Crystal record: CrNi12Sn3 (P4/mmm)

The starting structure is a calculated one from the Alexandria database (agm005888497).

The geometry is from PBEsol (VASP, 500 eV cutoff) under symmetry constraints. Values from the machine-learned potential SevenNet-l3i5 follow a separate relaxation.

Computing times, on virtual CPUs of a shared Intel Xeon server
Method | k-points | One run
PBEsol (VASP) | 9×9×2 | not given
r2SCAN (VASP) | 9×9×2 | not given
SevenNet-l3i5 | n/a | under 1 s on 1 CPU
PBEsol+DMFT (w2dynamics) | 10×10×2 | 19 min on 16 CPUs
One run is the wall time to compute the 16-atom cell from scratch, at fixed geometry with those k-points, plus any analysis of its bands, orbitals and charges, which differs between methods. DMFT's k-points and times are for primitive cells, which can have fewer atoms, and one run covers its bands and all the iterations of its loop.

The density of states is a broadened average over interpolated bands, and can be 20% or more from the value at the Fermi level itself. The spins were started parallel, and another order may lie lower.

Tetragonal, P4/mmm (No. 123), with a = 3.641 Å, c = 14.455 Å
Cr 1a (0, 0, 0)
Ni 1c (1/2, 1/2, 0), 1d (1/2, 1/2, 1/2), 2h (1/2, 1/2, 0.2425), 4i (0, 1/2, 0.1126), 4i (0, 1/2, 0.3713)
Sn 1b (0, 0, 1/2), 2g (0, 0, 0.2436)

Property | Method and value
Formation energy (eV/atom) | PBEsol gives −0.170, SevenNet-l3i5 gives −0.175
Spin moment per atom (μB) | PBEsol gives 0.09
Volume per atom (Å³) | PBEsol gives 11.97, SevenNet-l3i5 gives 12.47
Bulk modulus (GPa) | SevenNet-l3i5 gives 178
Density of states within 0.4 eV of E_F (states/eV per atom) | PBEsol gives 0.83

It has no band gap in PBEsol, and the states at the Fermi level are mainly Ni d and Cr d. Dynamical mean-field theory (PBEsol+DMFT in w2dynamics; U = 4.5 eV and J = 0.7 eV on Cr d; U = 8.5 eV and J = 0.93 eV on Ni d) describes the paramagnet at 600 K. Such results depend on U and J. The paramagnet is a metal whose carriers scatter strongly off the large moments of Cr, so no mass enhancement is given. It has unscreened d moments of up to 2.2 μB.

At 0 K, SevenNet-l3i5 finds no imaginary vibration in a supercell of 64 atoms.